Relaxed structures: W4S5Te3

One point defect at a time was put into W4S5Te3: S vacancy (site 1 of 5); Te vacancy (site 1 of 3); S-on-W antisite (site 2 of 4). The perfect cell has 24 atoms. Its lattice was held, and the atoms relaxed.

W4S5Te3 (Pm), relaxed in PBE+D3(BJ) (VASP):
{"group": "Pm", "cell": {"a": 5.654, "b": 3.274, "c": 12.904, "beta": 90.11}, "sites": [["S", "1a", 0.3322, 0, 0.3688], ["S", "1a", 0.3329, 0, 0.1309], ["S", "1a", 0.669, 0, 0.8734], ["S", "1b", 0.8303, 0.5, 0.1304], ["S", "1b", 0.8331, 0.5, 0.3688], ["Te", "1a", 0.6684, 0, 0.6031], ["Te", "1b", 0.1663, 0.5, 0.6087], ["Te", "1b", 0.1675, 0.5, 0.904], ["W", "1a", 0.3416, 0, 0.7561], ["W", "1a", 0.6658, 0, 0.25], ["W", "1b", 0.1654, 0.5, 0.2495], ["W", "1b", 0.8275, 0.5, 0.7563]]}

A neutral S vacancy (site 1 of 5) in W4S5Te3 (Pm), 24-atom cell, relaxed in PBE+D3(BJ) (VASP):
23
Lattice="-5.6538 -3.2739 0.0055 5.6538 -3.2739 -0.0055 -0.013 3.2739 12.9041" pbc="T T T"
Te -0.951 -4.911 1.236
Te -0.946 -1.637 1.242
S -3.789 -3.276 1.648
S 1.865 -3.272 1.642
W 0.966 -4.911 3.146
W -1.938 -3.275 3.162
W 3.715 -3.273 3.156
W 0.968 -1.637 3.154
Te 1.868 -3.279 5.137
Te -0.95 -1.637 5.06
Te 4.707 -1.637 5.058
Te 1.868 0.006 5.137
S -1.878 -3.264 8.149
S 0.926 -1.637 8.142
S -1.878 -0.01 8.149
W -0.935 -1.637 9.679
W -3.795 -0.022 9.672
W 1.858 0.022 9.667
W -0.902 1.637 9.672
S 0.985 -1.637 11.206
S -1.906 0.027 11.196
S 3.748 -0.027 11.191
S 0.955 1.637 11.199

A neutral Te vacancy (site 1 of 3) in W4S5Te3 (Pm), 24-atom cell, relaxed in PBE+D3(BJ) (VASP):
23
Lattice="-5.6538 -3.2739 0.0055 5.6538 -3.2739 -0.0055 -0.013 3.2739 12.9041" pbc="T T T"
Te -0.952 -4.911 1.228
S -3.77 -3.282 1.617
S 1.883 -3.266 1.612
W 0.987 -4.911 3.081
W 3.795 -3.42 3.106
W -1.859 -3.128 3.112
W 0.857 -1.637 3.119
Te 4.686 -1.637 4.929
Te 1.901 -3.252 5.022
Te 1.901 -0.022 5.022
Te -0.926 -1.637 5.164
S -1.9 -3.275 8.18
S -4.727 -1.637 8.181
S 0.929 -1.637 8.18
S -1.9 0.001 8.18
W -0.957 -1.637 9.719
W -3.785 -0.001 9.719
W 1.869 0.001 9.713
W -0.955 1.637 9.714
S 3.753 -0.007 11.247
S 0.936 -1.637 11.255
S -1.901 0.007 11.252
S 0.929 1.637 11.26

A neutral S-on-W antisite (site 2 of 4) in W4S5Te3 (Pm), 24-atom cell, spin-polarized, relaxed in PBE+D3(BJ) (VASP):
24
Lattice="-5.6538 -3.2739 0.0055 5.6538 -3.2739 -0.0055 -0.013 3.2739 12.9041" pbc="T T T"
Te -0.984 -4.947 1.224
Te -0.986 -1.673 1.22
S -3.823 -3.308 1.64
S 1.827 -3.308 1.639
W 0.927 -4.949 3.142
W 3.686 -3.31 3.142
W 0.928 -1.668 3.141
W -1.969 -3.31 3.153
Te 1.836 -3.307 5.121
Te -0.986 -1.672 5.058
Te 4.668 -1.674 5.055
Te 1.836 -0.035 5.13
S -1.924 -3.339 8.13
S 0.976 -1.694 8.135
S -1.958 0.011 8.137
S -4.725 -1.653 8.159
S -0.554 -0.963 9.705
W 1.928 -0.05 9.665
W -3.782 -0.012 9.68
W -1.01 1.653 9.673
S 1.012 -1.681 11.234
S 3.737 -0.053 11.186
S -1.964 0.035 11.229
S 0.94 1.62 11.199
